Crystal record: GeNb2O6 (R3)

This crystal was built from PbNb2O6 (R3) by replacing Pb by Ge.

How was it computed?
Structure relaxed by PBEsol in the program VASP. Also run on that structure: the hybrid HSE06@PBE (GPAW). Relaxed separately: the machine-learned potential MACE-MPA-0.

Computing times, on virtual CPUs of a shared server
Method | k-points | One run
PBEsol (VASP) | 3×3×3 | not given
r2SCAN (GPAW) | 3×3×3 | 27 min on 8 CPUs
HSE06@PBE (GPAW) | 2×2×2 | 2.6 min on 8 CPUs
MACE-MPA-0 | n/a | under 1 s on 1 CPU
One run is the wall time to compute the 27-atom cell from scratch, at fixed geometry with those k-points, plus any analysis of its bands, orbitals and charges, which differs between methods.

In PBEsol, the conduction edge lies off the points of symmetry and was only roughly located, which at times puts the electron mass 10% or more off.

What does the calculation predict?
Property | Method and value
Band gap (eV) | PBEsol gives 1.96, HSE06@PBE gives 3.52
Formation energy (eV/atom) | PBEsol gives −2.395, MACE-MPA-0 gives −2.387
Volume per atom (Å³) | PBEsol gives 13.39, MACE-MPA-0 gives 14.09
Bulk modulus (GPa) | MACE-MPA-0 gives 54
Harmonic-mean electron mass (m_e) | PBEsol gives 2.782

In PBEsol the valence edge is mainly O p and Ge s; the conduction edge is mainly Nb d.

What is known of its stability?
At 0 K, MACE-MPA-0 finds no imaginary vibration at the zone centre.

Where are the atoms?
data_GeNb2O6
_symmetry_space_group_name_H-M 'R3'
_symmetry_Int_Tables_number 146
_cell_length_a 10.45
_cell_length_b 10.45
_cell_length_c 11.468
_cell_angle_alpha 90
_cell_angle_beta 90
_cell_angle_gamma 120
loop_
_atom_site_label
_atom_site_fract_x
_atom_site_fract_y
_atom_site_fract_z
O1 0.2842 0.0046 0.3228
O2 0.2893 0.2791 0.3302
O3 0.0845 0.1691 0.1436
O4 0.3558 0.1778 0.1254
O5 0.1936 0.0975 0.5206
O6 0.5153 0.0327 0.189
Nb1 0.0174 0.3386 0.1437
Nb2 0.32 0.3306 0.1764
Ge1 0 0 0.0289
Ge2 0 0 0.6054
Ge3 0 0 0.271